Relaxed structures from a DFT study of Br on N's site in Si3N4 (P31c)

They can include metastable forms and reference structures, such as a clean host or a free molecule. Learned potentials proposed many of the starting structures, and made any amorphous part.

A periodic cell (BrN47Si36, charge -1, net moment 1 μB), relaxed in DD-RSH-CAM:
84
Lattice="3.8763 -6.7139 5.6197 -7.7525 0 5.6197 -3.8763 -6.7139 -5.6197" pbc="T T T"
N -3.853 -6.724 -3.972
N -6.326 -6.633 -2.62
N -2.563 -4.603 -2.598
N -2.665 -8.834 -2.49
N -5.252 -9.091 -1.387
N -1.393 -11.14 -1.345
N -8.808 -6.445 -1.257
N -1.015 -6.397 -1.268
N -1.14 -2.612 -1.28
N -3.888 -6.637 -1.213
Si -5.511 -6.101 -1.176
Si -2.548 -5.571 -1.166
N -5.542 -4.364 -1.249
Si -3.648 -8.371 -1.063
Si -6.22 -9.556 -0.014
Si -7.993 -7.259 0.026
Si -0.213 -7.255 0.011
Si -5.208 -3.248 0.012
Si -2.292 -2.865 -0.005
Br -3.634 -10.698 0.089
Si -1.318 -10.032 0.076
N -6.344 -6.726 0.206
N -2.665 -4.548 0.208
Si -2.553 -7.893 1.444
N -1.033 -6.965 1.506
N -5.017 -4.07 1.54
N -1.671 -2.294 1.51
N -1.093 -10.851 1.609
N -5.624 -9.004 1.556
Si -5.502 -7.271 1.631
N -8.786 -7.012 1.562
N -3.874 -6.701 1.63
Si -3.548 -5.012 1.63
Si -1.618 -0.56 1.635
Si 0.366 -11.747 1.663
Si -10.308 -7.854 1.699
N -7.728 -4.462 2.506
N 0.012 -4.427 2.602
N -3.883 -11.187 2.734
Si -2.288 -10.534 2.84
Si -5.229 -10.124 2.844
Si -7.971 -6.142 2.822
Si -0.237 -6.131 2.812
Si -6.161 -3.815 2.815
Si -9.068 -3.424 2.811
Si -1.366 -3.379 2.822
Si -4.107 -12.87 2.855
N -2.712 -8.85 2.928
Si 1.614 -3.808 2.89
N -6.473 -11.324 3.009
N 1.423 -6.659 3.008
N -6.322 -6.65 3.015
N -2.604 -4.596 3.005
N -6.541 -2.131 3.015
N -1.056 -6.446 4.325
Si -6.44 -12.298 4.448
N -5.05 -9.274 4.354
Si -3.548 -8.39 4.399
N -3.875 -6.697 4.435
Si -5.5 -6.122 4.443
Si 2.302 -6.138 4.421
Si -2.564 -5.58 4.432
N -5.566 -4.386 4.354
Si -7.412 -1.709 4.466
N 0.014 -8.932 5.328
N -7.75 -8.941 5.352
N -3.923 -2.221 5.358
Si -6.174 -9.582 5.634
Si -0.207 -7.246 5.613
Si -5.239 -3.275 5.652
N -6.528 -11.279 5.838
N -2.605 -8.786 5.803
N 1.463 -6.767 5.794
N -6.316 -6.739 5.822
N -2.737 -4.544 5.799
N -6.516 -2.124 5.876
N -5.543 -9.012 7.16
Si -2.551 -7.813 7.249
N -1.015 -6.986 7.152
N -5.05 -4.084 7.174
Si -5.501 -7.275 7.254
N -3.871 -6.695 7.261
Si -3.568 -4.988 7.262
N -3.843 -6.739 10.072

A periodic cell (BrN47Si36, charge -2), relaxed in DD-RSH-CAM:
84
Lattice="3.8763 -6.7139 5.6197 -7.7525 0 5.6197 -3.8763 -6.7139 -5.6197" pbc="T T T"
N -3.865 -6.665 -4.025
N -2.683 -8.833 -2.786
N -6.299 -6.639 -2.622
N -2.608 -4.587 -2.636
N -5.116 -9.126 -1.39
N -1.523 -11.044 -1.341
Si -3.43 -8.467 -1.272
N -8.799 -6.443 -1.254
N -0.994 -6.341 -1.283
N -1.148 -2.605 -1.305
N -3.799 -6.726 -1.201
Si -5.431 -6.161 -1.182
Si -2.543 -5.562 -1.202
N -5.451 -4.417 -1.22
Si -6.111 -9.58 -0.021
Si -7.937 -7.256 0.003
Si -0.228 -7.187 0.033
Si -5.195 -3.268 0.032
Si -2.294 -2.855 -0.017
Si -1.758 -9.69 0.089
Br -3.809 -10.999 0.226
N -6.281 -6.743 0.201
N -2.662 -4.549 0.187
Si -10.3 -7.78 1.544
N -8.754 -6.973 1.513
N -4.997 -4.104 1.549
N -1.664 -2.296 1.5
Si 0.259 -11.654 1.61
N -1.193 -10.749 1.588
N -5.571 -9.01 1.569
Si -5.453 -7.284 1.637
N -1.005 -6.902 1.558
N -3.805 -6.762 1.64
Si -3.513 -5.047 1.62
Si -1.605 -0.559 1.611
Si -2.422 -7.948 1.707
N -7.74 -4.439 2.481
N 0.023 -4.422 2.559
Si -7.958 -6.123 2.795
Si -0.206 -6.098 2.837
Si -6.164 -3.812 2.797
Si 1.629 -3.793 2.81
Si -9.105 -3.416 2.778
Si -1.335 -3.386 2.805
Si -4.08 -12.84 2.877
N -3.862 -11.144 2.911
Si -2.26 -10.513 2.921
Si -5.227 -10.106 2.89
N -6.468 -11.316 2.991
N -6.304 -6.627 2.995
N 1.443 -6.626 3.015
N -2.587 -4.599 2.999
N -6.537 -2.126 3.002
N -2.651 -8.839 3.175
N -1.063 -6.471 4.317
N -5.558 -4.371 4.329
Si -6.435 -12.273 4.448
N -5.14 -9.214 4.387
Si -5.501 -6.104 4.441
Si 2.295 -6.04 4.424
Si -2.561 -5.589 4.424
Si -7.427 -1.676 4.412
Si -3.599 -8.396 4.524
N -3.884 -6.693 4.464
N 0.004 -8.925 5.349
N -3.834 -2.218 5.334
N -7.903 -8.862 5.383
Si -6.333 -9.527 5.628
Si -0.194 -7.229 5.621
Si -5.183 -3.247 5.599
N -6.577 -11.234 5.811
N 1.49 -6.8 5.766
N -6.321 -6.705 5.823
N -2.759 -4.545 5.769
N -6.452 -2.064 5.753
N -2.62 -8.825 5.881
N -5.612 -8.988 7.15
N -5.032 -4.087 7.113
N -0.996 -6.974 7.173
Si -3.561 -4.986 7.236
Si -2.532 -7.802 7.27
Si -5.509 -7.257 7.259
N -3.864 -6.696 7.256
N -3.852 -6.696 10.043

A periodic cell (BrN47Si36, charge -3, net moment 1 μB), relaxed in DD-RSH-CAM:
84
Lattice="3.8763 -6.7139 5.6197 -7.7525 0 5.6197 -3.8763 -6.7139 -5.6197" pbc="T T T"
N -3.845 -6.723 -4.013
N -2.712 -8.844 -2.608
N -6.323 -6.638 -2.626
N -2.557 -4.597 -2.614
N -5.214 -9.081 -1.39
N -1.445 -11.111 -1.328
N -3.876 -6.615 -1.264
N -8.806 -6.458 -1.263
N -1.008 -6.385 -1.278
N -1.138 -2.614 -1.283
Si -5.484 -6.106 -1.187
Si -2.55 -5.565 -1.177
N -5.534 -4.367 -1.229
Si -3.545 -8.377 -1.01
Si -6.154 -9.579 -0.013
Si -7.969 -7.269 0.016
Si -0.214 -7.254 0.015
Si -5.209 -3.246 0.021
Si -2.293 -2.862 -0.001
Br -3.771 -10.859 0.126
Si -1.463 -9.851 0.155
N -6.329 -6.725 0.199
N -2.662 -4.543 0.204
Si -2.583 -8.079 1.389
N -8.776 -7.009 1.542
N -1.06 -6.971 1.48
N -5.002 -4.058 1.548
N -1.666 -2.296 1.508
Si 0.345 -11.74 1.646
N -1.108 -10.878 1.617
N -5.643 -9.005 1.585
Si -5.478 -7.269 1.627
Si -3.535 -5.035 1.637
Si -1.606 -0.561 1.629
Si -10.309 -7.858 1.653
N -3.877 -6.694 1.665
N -7.722 -4.458 2.498
N 0.007 -4.448 2.577
N -3.871 -11.171 2.804
Si -0.266 -6.152 2.778
Si -7.97 -6.145 2.812
Si -6.154 -3.813 2.808
Si -9.067 -3.424 2.804
Si -1.336 -3.37 2.835
Si -4.095 -12.854 2.859
Si -2.271 -10.505 2.854
Si -5.221 -10.115 2.865
Si 1.601 -3.796 2.891
N -6.466 -11.327 3.006
N -2.692 -8.842 3.038
N 1.408 -6.665 3.009
N -6.324 -6.647 3.011
N -2.593 -4.587 3.009
N -6.54 -2.128 3.011
N -1.073 -6.474 4.309
N -5.561 -4.382 4.344
N -5.06 -9.266 4.378
Si -3.553 -8.391 4.44
Si -5.502 -6.121 4.44
Si 2.288 -6.093 4.418
Si -2.569 -5.586 4.424
Si -7.415 -1.696 4.449
Si -6.437 -12.295 4.451
N -3.883 -6.697 4.46
N 0.011 -8.925 5.335
N -7.735 -8.929 5.367
N -3.881 -2.229 5.356
Si -6.196 -9.583 5.642
Si -0.204 -7.232 5.608
Si -5.207 -3.273 5.639
N -6.501 -11.287 5.843
N -2.611 -8.792 5.844
N 1.476 -6.795 5.78
N -6.313 -6.717 5.827
N -2.78 -4.552 5.786
N -6.482 -2.109 5.82
N -5.536 -9.006 7.163
N -1.009 -6.978 7.157
N -5.054 -4.083 7.166
Si -2.546 -7.803 7.259
Si -5.508 -7.267 7.259
N -3.872 -6.693 7.271
Si -3.577 -4.982 7.261
N -3.851 -6.726 10.057

A periodic cell (BrN47Si36, charge -4), relaxed in DD-RSH-CAM:
84
Lattice="3.8763 -6.7139 5.6197 -7.7525 0 5.6197 -3.8763 -6.7139 -5.6197" pbc="T T T"
N -3.843 -6.715 -4.028
N -2.734 -8.864 -2.693
N -6.312 -6.643 -2.624
N -2.566 -4.596 -2.618
N -1.448 -11.138 -1.38
N -5.167 -9.102 -1.366
N -8.801 -6.457 -1.266
N -1.006 -6.371 -1.276
N -1.139 -2.618 -1.284
N -3.84 -6.649 -1.241
Si -5.446 -6.124 -1.188
Si -2.554 -5.567 -1.173
N -5.508 -4.375 -1.237
Si -3.428 -8.457 -0.939
Si -6.129 -9.585 -0.009
Si -7.956 -7.268 0.01
Si -0.23 -7.253 0.024
Si -5.208 -3.246 0.011
Si -2.294 -2.857 0.005
Si -1.553 -9.772 0.085
Br -3.807 -10.935 0.159
N -6.318 -6.722 0.197
N -2.666 -4.535 0.208
Si -2.648 -8.091 1.432
N -8.771 -7.003 1.53
N -1.078 -6.961 1.483
N -5.003 -4.034 1.547
N -1.661 -2.295 1.513
Si 0.324 -11.725 1.635
N -1.121 -10.865 1.592
N -5.661 -9.005 1.604
Si -10.31 -7.856 1.623
Si -5.476 -7.264 1.632
Si -1.597 -0.56 1.625
N -3.908 -6.643 1.743
Si -3.54 -5.011 1.655
N -7.727 -4.457 2.493
N 0.008 -4.464 2.564
N -3.858 -11.155 2.84
Si -2.254 -10.476 2.842
Si -0.274 -6.162 2.774
Si -7.977 -6.146 2.812
Si -6.159 -3.811 2.8
Si -9.076 -3.427 2.801
Si -1.308 -3.364 2.848
Si -4.08 -12.841 2.863
Si -5.219 -10.111 2.875
Si 1.6 -3.798 2.861
N -6.459 -11.332 3.001
N -6.339 -6.652 3.016
N 1.395 -6.698 3.006
N -2.589 -4.567 3.019
N -6.544 -2.129 3.008
N -2.672 -8.821 3.104
N -1.082 -6.481 4.308
N -5.561 -4.381 4.331
Si -6.438 -12.297 4.448
N -5.069 -9.259 4.389
Si -5.508 -6.122 4.438
Si 2.283 -6.098 4.399
Si -2.573 -5.582 4.422
Si -7.417 -1.697 4.439
Si -3.561 -8.388 4.472
N -3.889 -6.693 4.488
N 0.009 -8.918 5.336
N -3.861 -2.228 5.345
N -7.739 -8.919 5.362
Si -6.215 -9.581 5.642
Si -0.201 -7.224 5.608
Si -5.191 -3.269 5.62
N -6.502 -11.286 5.837
N 1.485 -6.808 5.772
N -6.322 -6.709 5.829
N -2.788 -4.553 5.785
N -6.462 -2.1 5.784
N -2.615 -8.797 5.865
N -5.053 -4.093 7.138
N -5.538 -9.01 7.16
N -1.003 -6.977 7.164
Si -2.541 -7.8 7.267
Si -5.515 -7.271 7.254
N -3.874 -6.696 7.278
Si -3.58 -4.984 7.258
N -3.851 -6.731 10.05
